Relaxed structures: CuGaSn2O6

In CuGaSn2O6, a fraction x of the Sn atoms was replaced by Si. Every composition used one cell of 10 atoms with 2 of these sites, and the atoms and the lattice relaxed.

CuGaSnSiO6 (R3), relaxed in PBEsol (VASP):
{"group": "R3", "cell": {"a": 5.102, "c": 13.567}, "sites": [["Cu", "3a", 0, 0, 0.6007], ["Ga", "3a", 0, 0, 0.3637], ["O", "9b", 0.002, 0.6976, 0.0944], ["O", "9b", 0.0709, 0.3841, 0.9158], ["Si", "3a", 0, 0, 0.1611], ["Sn", "3a", 0, 0, 0.8439]]}
